Relaxed structures: HfAgZn

Films of HfAgZn with (11-20) faces were cut to different thicknesses. Each has the bulk's composition, and bare surfaces. The in-plane lattice was held at the bulk's, and all atoms relaxed.

HfAgZn (P-6m2), relaxed in PBEsol:
{"group": "P-6m2", "cell": {"a": 4.52, "c": 2.881}, "sites": [["Ag", "1d", "1/3", "2/3", 0.5], ["Hf", "1a", 0, 0, 0], ["Zn", "1f", "2/3", "1/3", 0.5]]}

The (11-20) surface of HfAgZn (P-6m2), 4.5 Å film, relaxed in PBEsol:
6
Lattice="2.881 0 0 0 7.8289 0 0 0 15.26" pbc="T T F"
Ag 1.44 1.89 6.016
Zn 1.44 5.936 6.171
Hf 0 3.918 7.566
Hf 0 0.003 7.694
Zn 1.44 2.021 9.089
Ag 1.44 5.804 9.244

The (11-20) surface of HfAgZn (P-6m2), 4.5 Å film, relaxed in r2SCAN:
6
Lattice="2.9108 0 0 0 7.8854 0 0 0 15.26" pbc="T T F"
Ag 1.455 1.951 5.978
Zn 1.455 5.933 6.172
Hf 0 0.002 7.65
Hf 0 3.944 7.61
Zn 1.455 1.991 9.088
Ag 1.455 5.893 9.282

The (11-20) surface of HfAgZn (P-6m2), 6.8 Å film, relaxed in PBEsol:
9
Lattice="2.881 0 0 0 7.8289 0 0 0 17.52" pbc="T T F"
Ag 1.44 1.292 6.441
Zn 1.44 6.464 6.389
Hf 0 3.931 6.622
Hf 0 0.048 8.76
Zn 1.44 2.614 8.76
Ag 1.44 5.28 8.76
Hf 0 3.931 10.898
Ag 1.44 1.292 11.079
Zn 1.44 6.464 11.131

The (11-20) surface of HfAgZn (P-6m2), 6.8 Å film, relaxed in r2SCAN:
9
Lattice="2.9108 0 0 0 7.8854 0 0 0 17.52" pbc="T T F"
Ag 1.455 1.298 6.412
Zn 1.455 6.505 6.389
Hf 0 3.962 6.593
Hf 0 0.061 8.76
Zn 1.455 2.637 8.76
Ag 1.455 5.315 8.76
Hf 0 3.962 10.927
Ag 1.455 1.298 11.108
Zn 1.455 6.505 11.131

The (11-20) surface of HfAgZn (P-6m2), 9.0 Å film, relaxed in PBEsol:
12
Lattice="2.881 0 0 0 7.8289 0 0 0 19.78" pbc="T T F"
Ag 1.44 1.324 6.396
Zn 1.44 6.453 6.38
Hf 0 3.948 6.628
Hf 0 0.003 8.627
Zn 1.44 2.622 8.766
Ag 1.44 5.223 8.835
Ag 1.44 1.308 10.945
Zn 1.44 6.536 11.014
Hf 0 3.917 11.153
Hf 0 0.034 13.152
Zn 1.44 2.538 13.4
Ag 1.44 5.239 13.384

The (11-20) surface of HfAgZn (P-6m2), 9.0 Å film, relaxed in r2SCAN:
12
Lattice="2.9108 0 0 0 7.8854 0 0 0 19.78" pbc="T T F"
Ag 1.455 1.339 6.35
Zn 1.455 6.489 6.372
Hf 0 3.984 6.595
Hf 0 0.001 8.591
Zn 1.455 2.644 8.76
Ag 1.455 5.255 8.84
Ag 1.455 1.312 10.94
Zn 1.455 6.587 11.02
Hf 0 3.944 11.189
Hf 0 0.042 13.185
Zn 1.455 2.546 13.408
Ag 1.455 5.282 13.43

The (11-20) surface of HfAgZn (P-6m2), 11.3 Å film, relaxed in PBEsol:
15
Lattice="2.881 0 0 0 7.8289 0 0 0 22.04" pbc="T T F"
Ag 1.44 1.303 6.401
Zn 1.44 6.448 6.365
Hf 0 3.923 6.657
Hf 0 0.025 8.647
Zn 1.44 2.6 8.782
Ag 1.44 5.257 8.805
Ag 1.44 1.288 11.02
Hf 0 3.92 11.02
Zn 1.44 6.568 11.02
Ag 1.44 5.257 13.235
Zn 1.44 2.6 13.258
Hf 0 0.025 13.393
Hf 0 3.923 15.383
Ag 1.44 1.303 15.639
Zn 1.44 6.448 15.675

The (11-20) surface of HfAgZn (P-6m2), 11.3 Å film, relaxed in r2SCAN:
15
Lattice="2.9108 0 0 0 7.8854 0 0 0 22.04" pbc="T T F"
Ag 1.455 1.313 6.349
Zn 1.455 6.484 6.352
Hf 0 3.958 6.621
Hf 0 0.032 8.613
Zn 1.455 2.62 8.769
Ag 1.455 5.295 8.799
Ag 1.455 1.291 11.02
Hf 0 3.94 11.02
Zn 1.455 6.62 11.02
Ag 1.455 5.295 13.241
Zn 1.455 2.62 13.271
Hf 0 0.032 13.427
Hf 0 3.958 15.419
Ag 1.455 1.313 15.691
Zn 1.455 6.484 15.688
